Relaxed structures: Co4GeSi3

Shear strain was applied to Co4GeSi3 between [100] and [010]. The strain is the decrease of the right angle between them, in hundredths of a radian. Only the atoms relaxed in the strained cells.

Co4GeSi3 (P21), relaxed in PBEsol (VASP):
{"group": "P2_1", "cell": {"a": 4.428, "b": 4.431, "c": 8.883, "beta": 90.24}, "sites": [["Co", "2a", 0.1402, 0.1434, 0.4416], ["Co", "2a", 0.1435, 0.1451, 0.9489], ["Co", "2a", 0.3507, 0.8567, 0.7043], ["Co", "2a", 0.3572, 0.8563, 0.1925], ["Ge", "2a", 0.3411, 0.6559, 0.4522], ["Si", "2a", 0.1547, 0.3446, 0.7101], ["Si", "2a", 0.158, 0.3407, 0.1997], ["Si", "2a", 0.3424, 0.6575, 0.9539]]}

Co4GeSi3 (P21), +2.25% shear strain between [100] and [010], relaxed in PBEsol (VASP):
16
Lattice="4.4279 0.0498 0 0.0498 4.4307 0 -0.037 -0.0004 8.8831" pbc="T T T"
Si 2.916 0.731 0.412
Co 3.82 2.898 0.452
Co 1.62 3.808 1.708
Si 0.712 1.518 1.776
Co 2.886 1.617 2.623
Si 3.776 3.784 2.577
Co 0.609 0.649 3.921
Ge 1.524 2.924 4.019
Ge 2.904 0.722 4.869
Co 3.814 2.886 4.958
Si 0.679 1.534 6.31
Co 1.572 3.808 6.253
Si 3.742 3.766 7.112
Co 2.838 1.613 7.172
Co 0.605 0.653 8.427
Si 1.511 2.929 8.476

Co4GeSi3 (P21), +4.5% shear strain between [100] and [010], relaxed in PBEsol (VASP):
16
Lattice="4.4279 0.0996 0 0.0997 4.4307 0 -0.037 -0.0008 8.8831" pbc="T T T"
Si 2.923 0.764 0.414
Co 3.847 2.937 0.45
Co 1.664 3.822 1.706
Si 0.733 1.528 1.778
Co 2.908 1.653 2.62
Si 3.819 3.827 2.58
Co 0.615 0.664 3.918
Ge 1.553 2.941 4.022
Ge 2.911 0.754 4.872
Co 3.841 2.922 4.956
Co 1.616 3.82 6.249
Si 0.7 1.543 6.313
Si 3.784 3.807 7.114
Co 2.861 1.648 7.17
Co 0.611 0.664 8.425
Si 1.539 2.945 8.478

Co4GeSi3 (P21), +6.75% shear strain between [100] and [010], relaxed in PBEsol (VASP):
16
Lattice="4.4279 0.1494 0 0.1495 4.4307 0 -0.037 -0.0012 8.8831" pbc="T T T"
Si 2.931 0.797 0.417
Co 3.874 2.976 0.448
Co 1.707 3.835 1.704
Si 0.755 1.537 1.78
Co 2.931 1.69 2.618
Si 3.861 3.869 2.582
Co 0.623 0.679 3.916
Ge 1.58 2.957 4.024
Ge 2.92 0.785 4.874
Co 3.866 2.957 4.954
Co 1.658 3.832 6.245
Si 0.722 1.551 6.315
Si 3.825 3.848 7.117
Co 2.884 1.683 7.169
Co 0.619 0.675 8.423
Si 1.567 2.96 8.48
